Relaxed structures: SrCu

In SrCu, every Cu atom was replaced by Pd, Ag or Au. Each began in the structure of SrCu, and the atoms and the lattice relaxed within its symmetry.

SrCu (R-3m), relaxed in vdW-DF3-opt2 (Quantum ESPRESSO):
{"group": "R-3m", "cell": {"a": 4.263, "c": 22.718}, "sites": [["Cu", "6c", 0, 0, 0.3331], ["Sr", "6c", 0, 0, 0.0872]]}

SrCu (R-3m), relaxed in PBEsol+D3(BJ) (GPAW):
{"group": "R-3m", "cell": {"a": 4.193, "c": 22.159}, "sites": [["Cu", "6c", 0, 0, 0.333], ["Sr", "6c", 0, 0, 0.0887]]}

SrCu (R-3m), relaxed in HISS+SOC (our DFT code):
{"group": "R-3m", "cell": {"a": 4.401, "c": 23.298}, "sites": [["Cu", "6c", 0, 0, 0.3331], ["Sr", "6c", 0, 0, 0.0859]]}

SrCu (R-3m), relaxed in vdW-DF-C09 (SIESTA):
{"group": "R-3m", "cell": {"a": 4.196, "c": 22.807}, "sites": [["Cu", "6c", 0, 0, 0.333], ["Sr", "6c", 0, 0, 0.0885]]}

SrPd (R-3m), relaxed in r2SCAN (our DFT code):
{"group": "R-3m", "cell": {"a": 4.491, "c": 23.446}, "sites": [["Pd", "6c", 0, 0, 0.333], ["Sr", "6c", 0, 0, 0.0814]]}

SrPd (R-3m), relaxed in PBEsol (our DFT code):
{"group": "R-3m", "cell": {"a": 4.452, "c": 22.902}, "sites": [["Pd", "6c", 0, 0, 0.333], ["Sr", "6c", 0, 0, 0.0823]]}

SrPd (R-3m), relaxed in vdW-DF3-opt2 (Quantum ESPRESSO):
{"group": "R-3m", "cell": {"a": 4.494, "c": 22.593}, "sites": [["Pd", "6c", 0, 0, 0.333], ["Sr", "6c", 0, 0, 0.0834]]}

SrPd (R-3m), relaxed in r2SCAN+SOC (our DFT code):
{"group": "R-3m", "cell": {"a": 4.489, "c": 23.446}, "sites": [["Pd", "6c", 0, 0, 0.333], ["Sr", "6c", 0, 0, 0.0815]]}

SrPd (R-3m), relaxed in HSE06 (our DFT code):
{"group": "R-3m", "cell": {"a": 4.549, "c": 23.265}, "sites": [["Pd", "6c", 0, 0, 0.333], ["Sr", "6c", 0, 0, 0.0802]]}

SrPd (R-3m), relaxed in HISS+SOC (our DFT code):
{"group": "R-3m", "cell": {"a": 4.568, "c": 23.311}, "sites": [["Pd", "6c", 0, 0, 0.333], ["Sr", "6c", 0, 0, 0.0795]]}

SrPd (R-3m), relaxed in vdW-DF-C09 (SIESTA):
{"group": "R-3m", "cell": {"a": 4.442, "c": 22.104}, "sites": [["Pd", "6c", 0, 0, 0.3328], ["Sr", "6c", 0, 0, 0.0854]]}

SrAg (R-3m), relaxed in r2SCAN (our DFT code):
{"group": "R-3m", "cell": {"a": 4.706, "c": 22.96}, "sites": [["Ag", "6c", 0, 0, 0.3323], ["Sr", "6c", 0, 0, 0.0872]]}

SrAg (R-3m), relaxed in PBEsol (our DFT code):
{"group": "R-3m", "cell": {"a": 4.674, "c": 22.261}, "sites": [["Ag", "6c", 0, 0, 0.3324], ["Sr", "6c", 0, 0, 0.0871]]}

SrAg (R-3m), relaxed in vdW-DF3-opt2 (Quantum ESPRESSO):
{"group": "R-3m", "cell": {"a": 4.722, "c": 22.017}, "sites": [["Ag", "6c", 0, 0, 0.3319], ["Sr", "6c", 0, 0, 0.0883]]}

SrAg (R-3m), relaxed in r2SCAN+SOC (our DFT code):
{"group": "R-3m", "cell": {"a": 4.705, "c": 22.959}, "sites": [["Ag", "6c", 0, 0, 0.3323], ["Sr", "6c", 0, 0, 0.0872]]}

SrAg (R-3m), relaxed in HSE06 (our DFT code):
{"group": "R-3m", "cell": {"a": 4.771, "c": 22.906}, "sites": [["Ag", "6c", 0, 0, 0.3326], ["Sr", "6c", 0, 0, 0.0878]]}

SrAg (R-3m), relaxed in HISS+SOC (our DFT code):
{"group": "R-3m", "cell": {"a": 4.779, "c": 23.024}, "sites": [["Ag", "6c", 0, 0, 0.3326], ["Sr", "6c", 0, 0, 0.0876]]}

SrAg (R-3m), relaxed in vdW-DF-C09 (SIESTA):
{"group": "R-3m", "cell": {"a": 4.662, "c": 21.651}, "sites": [["Ag", "6c", 0, 0, 0.3309], ["Sr", "6c", 0, 0, 0.09]]}

SrAu (R-3m), relaxed in PBEsol (our DFT code):
{"group": "R-3m", "cell": {"a": 4.702, "c": 21.709}, "sites": [["Au", "6c", 0, 0, 0.332], ["Sr", "6c", 0, 0, 0.0839]]}

SrAu (R-3m), relaxed in vdW-DF3-opt2 (Quantum ESPRESSO):
{"group": "R-3m", "cell": {"a": 4.745, "c": 21.425}, "sites": [["Au", "6c", 0, 0, 0.3311], ["Sr", "6c", 0, 0, 0.0854]]}

SrAu (R-3m), relaxed in PBEsol+D3(BJ) (GPAW) (doubtful: it relaxed to a cell whose proportions differ from the given one's by over 8%):
{"group": "R-3m", "cell": {"a": 4.699, "c": 20.002}, "sites": [["Au", "6c", 0, 0, 0.3298], ["Sr", "6c", 0, 0, 0.0888]]}

SrAu (R-3m), relaxed in r2SCAN+SOC (our DFT code):
{"group": "R-3m", "cell": {"a": 4.716, "c": 22.454}, "sites": [["Au", "6c", 0, 0, 0.332], ["Sr", "6c", 0, 0, 0.0829]]}

SrAu (R-3m), relaxed in HSE06 (our DFT code):
{"group": "R-3m", "cell": {"a": 4.762, "c": 22.35}, "sites": [["Au", "6c", 0, 0, 0.3323], ["Sr", "6c", 0, 0, 0.0838]]}

SrAu (R-3m), relaxed in HISS+SOC (our DFT code):
{"group": "R-3m", "cell": {"a": 4.742, "c": 22.565}, "sites": [["Au", "6c", 0, 0, 0.3326], ["Sr", "6c", 0, 0, 0.0829]]}

SrAu (R-3m), relaxed in vdW-DF-C09 (SIESTA):
{"group": "R-3m", "cell": {"a": 4.722, "c": 20.753}, "sites": [["Au", "6c", 0, 0, 0.3296], ["Sr", "6c", 0, 0, 0.0878]]}

SrPd (R-3m), held on the lattice of SrCu, relaxed in r2SCAN (our DFT code):
{"group": "R-3m", "cell": {"a": 4.288, "c": 23.467}, "sites": [["Pd", "6c", 0, 0, 0.333], ["Sr", "6c", 0, 0, 0.0862]]}

SrPd (R-3m), held on the lattice of SrCu, relaxed in PBEsol (our DFT code):
{"group": "R-3m", "cell": {"a": 4.243, "c": 22.948}, "sites": [["Pd", "6c", 0, 0, 0.333], ["Sr", "6c", 0, 0, 0.0871]]}

SrPd (R-3m), held on the lattice of SrCu, relaxed in vdW-DF3-opt2 (Quantum ESPRESSO):
{"group": "R-3m", "cell": {"a": 4.263, "c": 22.719}, "sites": [["Pd", "6c", 0, 0, 0.3328], ["Sr", "6c", 0, 0, 0.0883]]}

SrPd (R-3m), held on the lattice of SrCu, relaxed in r2SCAN+SOC (our DFT code):
{"group": "R-3m", "cell": {"a": 4.289, "c": 23.465}, "sites": [["Pd", "6c", 0, 0, 0.333], ["Sr", "6c", 0, 0, 0.0862]]}

SrPd (R-3m), held on the lattice of SrCu, relaxed in HSE06 (our DFT code):
{"group": "R-3m", "cell": {"a": 4.385, "c": 23.277}, "sites": [["Pd", "6c", 0, 0, 0.333], ["Sr", "6c", 0, 0, 0.0837]]}

SrPd (R-3m), held on the lattice of SrCu, relaxed in HISS+SOC (our DFT code):
{"group": "R-3m", "cell": {"a": 4.401, "c": 23.301}, "sites": [["Pd", "6c", 0, 0, 0.3329], ["Sr", "6c", 0, 0, 0.0829]]}

SrPd (R-3m), held on the lattice of SrCu, relaxed in vdW-DF-C09 (SIESTA):
{"group": "R-3m", "cell": {"a": 4.196, "c": 22.809}, "sites": [["Pd", "6c", 0, 0, 0.3328], ["Sr", "6c", 0, 0, 0.0893]]}
